Relaxed structures: SnSi3C2Ge2

In SnSi3C2Ge2, every Sn atom was replaced by Zr, Nb or Pb. Each began in the structure of SnSi3C2Ge2, and the atoms and the lattice relaxed within its symmetry.

SnSi3C2Ge2 (Cmm2), unstable to distortion according to a learned potential, relaxed in PBE (VASP):
{"group": "Cmm2", "cell": {"a": 6.356, "b": 7.818, "c": 5.36}, "sites": [["C", "4e", 0, 0.2898, 0.2438], ["Ge", "4d", 0.2379, 0, 0.7931], ["Si", "2b", 0, 0.5, 0.4314], ["Si", "4c", 0.25, 0.25, 0.0556], ["Sn", "2a", 0, 0, 0.3834]]}

ZrSi3C2Ge2 (Cmm2), unstable to distortion according to a learned potential, relaxed in PBE (VASP):
{"group": "Cmm2", "cell": {"a": 6.169, "b": 7.534, "c": 5.678}, "sites": [["C", "4e", 0, 0.274, 0.2465], ["Ge", "4d", 0.2483, 0.5, 0.7891], ["Si", "2b", 0, 0.5, 0.4072], ["Si", "4c", 0.25, 0.25, 0.0598], ["Zr", "2a", 0, 0, 0.4019]]}

NbSi3C2Ge2 (Cmm2), unstable to distortion according to a learned potential, relaxed in PBE (VASP):
{"group": "Cmm2", "cell": {"a": 6.212, "b": 7.43, "c": 5.491}, "sites": [["C", "4e", 0, 0.2717, 0.2527], ["Ge", "4d", 0.2368, 0, 0.779], ["Nb", "2a", 0, 0, 0.3907], ["Si", "2b", 0, 0.5, 0.418], ["Si", "4c", 0.25, 0.25, 0.064]]}
